Relaxed structures: MnMo3P4

Hydrostatic pressure was applied to MnMo3P4. The atoms and the lattice relaxed at each pressure.

MnMo3P4 (P-6m2), spin-polarized, relaxed in PBEsol (Quantum ESPRESSO):
{"group": "P-6m2", "cell": {"a": 3.191, "c": 12.223}, "sites": [["Mn", "1a", 0, 0, 0], ["Mo", "1b", 0, 0, 0.5], ["Mo", "2g", 0, 0, 0.2393], ["P", "2h", "1/3", "2/3", 0.1079], ["P", "2h", "1/3", "2/3", 0.3694]]}

MnMo3P4 (P-6m2), at 5 GPa, spin-polarized, relaxed in PBEsol (Quantum ESPRESSO):
{"group": "P-6m2", "cell": {"a": 3.167, "c": 12.143}, "sites": [["Mn", "1a", 0, 0, 0], ["Mo", "1b", 0, 0, 0.5], ["Mo", "2g", 0, 0, 0.2388], ["P", "2h", "1/3", "2/3", 0.1065], ["P", "2h", "1/3", "2/3", 0.3691]]}

MnMo3P4 (P-6m2), at 7.5 GPa, spin-polarized, relaxed in PBEsol (Quantum ESPRESSO):
{"group": "P-6m2", "cell": {"a": 3.155, "c": 12.119}, "sites": [["Mn", "1a", 0, 0, 0], ["Mo", "1b", 0, 0, 0.5], ["Mo", "2g", 0, 0, 0.2387], ["P", "2h", "1/3", "2/3", 0.1065], ["P", "2h", "1/3", "2/3", 0.3691]]}
